Relaxed structures: BP

In BP, every B atom was replaced by Al or Ga. Each began in the structure of BP, and the atoms and the lattice relaxed within its symmetry.

BP (P63/mmc), relaxed in optB88-vdW (SIESTA):
{"group": "P6_3/mmc", "cell": {"a": 3.254, "c": 7.137}, "sites": [["B", "2b", 0, 0, 0.25], ["P", "2d", "1/3", "2/3", 0.75]]}

AlP (P63/mmc), unstable to distortion according to a learned potential, relaxed in rVV10 (Quantum ESPRESSO):
{"group": "P6_3/mmc", "cell": {"a": 3.954, "c": 7.797}, "sites": [["Al", "2b", 0, 0, 0.25], ["P", "2d", "1/3", "2/3", 0.75]]}

AlP (P63/mmc), unstable to distortion according to a learned potential, relaxed in LDA (our DFT code):
{"group": "P6_3/mmc", "cell": {"a": 3.901, "c": 7.231}, "sites": [["Al", "2b", 0, 0, 0.25], ["P", "2d", "1/3", "2/3", 0.75]]}

AlP (P63/mmc), unstable to distortion according to a learned potential, relaxed in r2SCAN+rVV10 (our DFT code):
{"group": "P6_3/mmc", "cell": {"a": 3.917, "c": 7.783}, "sites": [["Al", "2b", 0, 0, 0.25], ["P", "2d", "1/3", "2/3", 0.75]]}

AlP (P63/mmc), unstable to distortion according to a learned potential, relaxed in optB88-vdW (SIESTA):
{"group": "P6_3/mmc", "cell": {"a": 3.971, "c": 7.409}, "sites": [["Al", "2b", 0, 0, 0.25], ["P", "2d", "1/3", "2/3", 0.75]]}

GaP (P63/mmc), unstable to distortion according to a learned potential, relaxed in rVV10 (Quantum ESPRESSO):
{"group": "P6_3/mmc", "cell": {"a": 3.929, "c": 7.562}, "sites": [["Ga", "2b", 0, 0, 0.25], ["P", "2d", "1/3", "2/3", 0.75]]}

GaP (P63/mmc), unstable to distortion according to a learned potential, relaxed in LDA (our DFT code):
{"group": "P6_3/mmc", "cell": {"a": 3.851, "c": 7.21}, "sites": [["Ga", "2b", 0, 0, 0.25], ["P", "2d", "1/3", "2/3", 0.75]]}

GaP (P63/mmc), unstable to distortion according to a learned potential, relaxed in r2SCAN+rVV10 (our DFT code):
{"group": "P6_3/mmc", "cell": {"a": 3.878, "c": 7.572}, "sites": [["Ga", "2b", 0, 0, 0.25], ["P", "2d", "1/3", "2/3", 0.75]]}

GaP (P63/mmc), unstable to distortion according to a learned potential, relaxed in optB88-vdW (SIESTA):
{"group": "P6_3/mmc", "cell": {"a": 3.951, "c": 7.378}, "sites": [["Ga", "2b", 0, 0, 0.25], ["P", "2d", "1/3", "2/3", 0.75]]}
